Orthorhombic ZnSnCSe from first principles

The starting structure is that of ZnSnP2 (I-42d), with P replaced by equal parts of C and Se in one ordered arrangement.

GPAW relaxed the cell in PBE, with GPAW's PBE PAW data sets, plane waves to 550 eV, Gaussian smearing of 0.02 eV. That geometry also served for the hybrid HSE06 (VASP). A copy was also relaxed with PBEsol+U (VASP; U = 7.5 eV on Zn d) and the machine-learned potential PET-OMAD-S.

Computing times, on virtual CPUs of a shared server
Method | k-points | One run
PBE (GPAW) | 6×6×6 | 2.5 min on 6 CPUs
PBEsol+U (VASP) | 6×6×6 | not given
r2SCAN+D3(BJ) (GPAW) | 6×6×6 | 6.7 min on 6 CPUs
HSE06 (VASP) | 4×4×4 | not given
PET-OMAD-S | n/a | under 1 s on 1 CPU
One run is the wall time to compute the 8-atom cell from scratch, at fixed geometry with those k-points, plus any analysis of its bands, orbitals and charges, which differs between methods.

The formation energy's elemental references include diamond-cubic C. A review of the runs doubts the band gap from PBE (GPAW) and PBE+D3 (CP2K), as a threshold in the analysis may have set a very small gap to zero, or decided whether a gap counts as direct.

The crystal is orthorhombic, I212121 (No. 24), with a = 5.237 Å, b = 5.326 Å, c = 11.412 Å. Its sites are C 4b (1/4, 0.998, 0); Zn 4c (0, 1/4, 0.4228); Se 4a (0.781, 0, 1/4); Sn 4c (0, 1/4, 0.9019). Zn has 2 C at 2.06 and 2 Se at 2.64 Å; Sn has 2 C at 2.18 and 2 Se at 2.64 Å.

At 0 K, local-orbital PBE+D3 in the program CP2K finds no imaginary vibration at the zone centre. In PBE it is unstable against its elements.

Property | Method and value
Band gap (eV) | PBE gives 0.00, HSE06 gives 0.58, PBEsol+U gives 0.00
Formation energy (eV/atom) | PBE gives 0.255, PET-OMAD-S gives 0.272
Volume per atom (Å³) | PBE gives 19.89, PBEsol+U gives 18.77, PET-OMAD-S gives 19.14
Bulk modulus (GPa) | PET-OMAD-S gives 83
Shear modulus (GPa) | PET-OMAD-S gives 38
Highest TO phonon at Γ (cm⁻¹) | PET-OMAD-S gives 608

It has no band gap in PBE.